Relaxed structures: Ni2AuSn2

Films of Ni2AuSn2 with (11-20) faces were cut to different thicknesses. Each has the bulk's composition, and bare surfaces. Indices refer to the conventional cell of the ordered crystal (P3m1). The in-plane lattice was held at the bulk's, and all atoms relaxed.

The (11-20) surface of Ni2AuSn2 (P3m1), 4.3 Å film, relaxed in r2SCAN:
10
Lattice="5.3099 0 0 0 7.4248 0 0 0 15.1351" pbc="T T F"
Sn 3.626 3.863 6.22
Sn 1.48 1.076 6.352
Ni 4.043 1.119 6.547
Au 0.065 6.244 6.842
Ni 2.735 6.259 6.91
Ni 2.735 2.547 8.225
Au 0.065 2.532 8.293
Ni 4.043 4.832 8.588
Sn 1.48 4.789 8.783
Sn 3.626 0.15 8.915

The (11-20) surface of Ni2AuSn2 (P3m1), 4.3 Å film, relaxed in PBEsol:
10
Lattice="5.2762 0 0 0 7.3961 0 0 0 15.1351" pbc="T T F"
Sn 3.633 3.832 6.235
Sn 1.459 1.086 6.397
Ni 4.024 1.126 6.545
Au 0.047 6.211 6.791
Ni 2.708 6.235 6.885
Ni 2.708 2.537 8.25
Au 0.047 2.513 8.344
Ni 4.024 4.824 8.59
Sn 1.459 4.784 8.738
Sn 3.633 0.134 8.9

The (11-20) surface of Ni2AuSn2 (P3m1), 4.3 Å film, relaxed in r2SCAN+rVV10:
10
Lattice="5.2866 0 0 0 7.392 0 0 0 15.1351" pbc="T T F"
Sn 3.617 3.84 6.228
Sn 1.47 1.079 6.363
Ni 4.029 1.122 6.54
Au 0.06 6.209 6.82
Ni 2.719 6.23 6.899
Ni 2.719 2.534 8.236
Au 0.06 2.513 8.315
Ni 4.029 4.818 8.595
Sn 1.47 4.775 8.773
Sn 3.617 0.144 8.907

The (11-20) surface of Ni2AuSn2 (P3m1), 6.4 Å film, relaxed in r2SCAN:
15
Lattice="5.3099 0 0 0 7.4248 0 0 0 17.2702" pbc="T T F"
Sn 1.44 1.134 6.422
Sn 3.654 3.785 6.361
Ni 4.039 1.298 6.507
Au 0.027 6.225 6.655
Ni 2.697 6.192 6.737
Sn 3.644 0.074 8.635
Au 0.14 2.403 8.635
Ni 2.776 2.543 8.635
Ni 4.1 4.836 8.635
Sn 1.468 4.85 8.635
Ni 2.697 6.192 10.533
Au 0.027 6.225 10.615
Sn 1.44 1.134 10.848
Ni 4.039 1.298 10.763
Sn 3.654 3.785 10.909

The (11-20) surface of Ni2AuSn2 (P3m1), 6.4 Å film, relaxed in PBEsol:
15
Lattice="5.2762 0 0 0 7.3961 0 0 0 17.2702" pbc="T T F"
Sn 3.651 3.766 6.366
Sn 1.43 1.137 6.455
Ni 4.024 1.277 6.506
Au 0.022 6.196 6.646
Ni 2.675 6.173 6.734
Sn 3.639 0.067 8.635
Au 0.116 2.416 8.635
Ni 2.744 2.529 8.635
Sn 1.45 4.84 8.635
Ni 4.061 4.825 8.635
Ni 2.675 6.173 10.536
Au 0.022 6.196 10.624
Sn 1.43 1.137 10.815
Ni 4.024 1.277 10.764
Sn 3.651 3.766 10.904

The (11-20) surface of Ni2AuSn2 (P3m1), 6.4 Å film, relaxed in r2SCAN+rVV10:
15
Lattice="5.2866 0 0 0 7.392 0 0 0 17.2702" pbc="T T F"
Sn 1.433 1.138 6.43
Sn 3.641 3.767 6.362
Ni 4.026 1.284 6.506
Au 0.028 6.194 6.659
Ni 2.684 6.168 6.735
Sn 3.631 0.071 8.635
Au 0.132 2.395 8.635
Ni 2.759 2.528 8.635
Sn 1.461 4.831 8.635
Ni 4.077 4.815 8.635
Ni 2.684 6.168 10.535
Au 0.028 6.194 10.611
Sn 1.433 1.138 10.841
Ni 4.026 1.284 10.765
Sn 3.641 3.767 10.908

The (11-20) surface of Ni2AuSn2 (P3m1), 8.5 Å film, relaxed in r2SCAN:
20
Lattice="5.3099 0 0 0 7.4248 0 0 0 19.4053" pbc="T T F"
Sn 3.656 3.791 6.316
Sn 1.444 1.128 6.416
Ni 4.028 1.295 6.538
Au 0.009 6.237 6.592
Ni 2.688 6.208 6.727
Au 0.121 2.421 8.596
Ni 2.759 2.508 8.617
Sn 1.447 4.902 8.606
Ni 4.079 4.904 8.602
Sn 3.665 0.016 8.675
Sn 3.665 3.728 10.73
Sn 1.447 1.19 10.8
Ni 4.079 1.191 10.803
Au 0.121 6.134 10.81
Ni 2.759 6.221 10.789
Ni 2.688 2.496 12.679
Au 0.009 2.525 12.813
Ni 4.028 5.008 12.867
Sn 1.444 4.841 12.989
Sn 3.656 0.078 13.09

The (11-20) surface of Ni2AuSn2 (P3m1), 8.5 Å film, relaxed in PBEsol:
20
Lattice="5.2762 0 0 0 7.3961 0 0 0 19.4053" pbc="T T F"
Sn 3.655 3.775 6.318
Sn 1.433 1.133 6.454
Ni 4.015 1.278 6.551
Au 0.005 6.211 6.594
Ni 2.668 6.19 6.73
Au 0.105 2.42 8.614
Ni 2.733 2.496 8.604
Sn 1.431 4.887 8.607
Ni 4.048 4.882 8.6
Sn 3.649 0.011 8.684
Sn 3.649 3.709 10.722
Sn 1.431 1.189 10.798
Ni 4.048 1.184 10.805
Au 0.105 6.118 10.791
Ni 2.733 6.194 10.801
Ni 2.668 2.492 12.675
Au 0.005 2.513 12.811
Ni 4.015 4.976 12.854
Sn 1.433 4.831 12.951
Sn 3.655 0.077 13.087

The (11-20) surface of Ni2AuSn2 (P3m1), 8.5 Å film, relaxed in r2SCAN+rVV10:
20
Lattice="5.2866 0 0 0 7.392 0 0 0 19.4053" pbc="T T F"
Sn 3.643 3.775 6.318
Sn 1.436 1.134 6.435
Ni 4.016 1.287 6.545
Au 0.011 6.207 6.602
Ni 2.675 6.184 6.729
Au 0.113 2.413 8.612
Ni 2.741 2.493 8.619
Sn 1.442 4.881 8.611
Ni 4.06 4.878 8.603
Sn 3.652 0.013 8.678
Sn 3.652 3.709 10.728
Sn 1.442 1.185 10.795
Ni 4.06 1.182 10.802
Au 0.113 6.109 10.793
Ni 2.741 6.189 10.786
Ni 2.675 2.488 12.676
Au 0.011 2.511 12.803
Ni 4.016 4.983 12.861
Sn 1.436 4.83 12.97
Sn 3.643 0.079 13.087
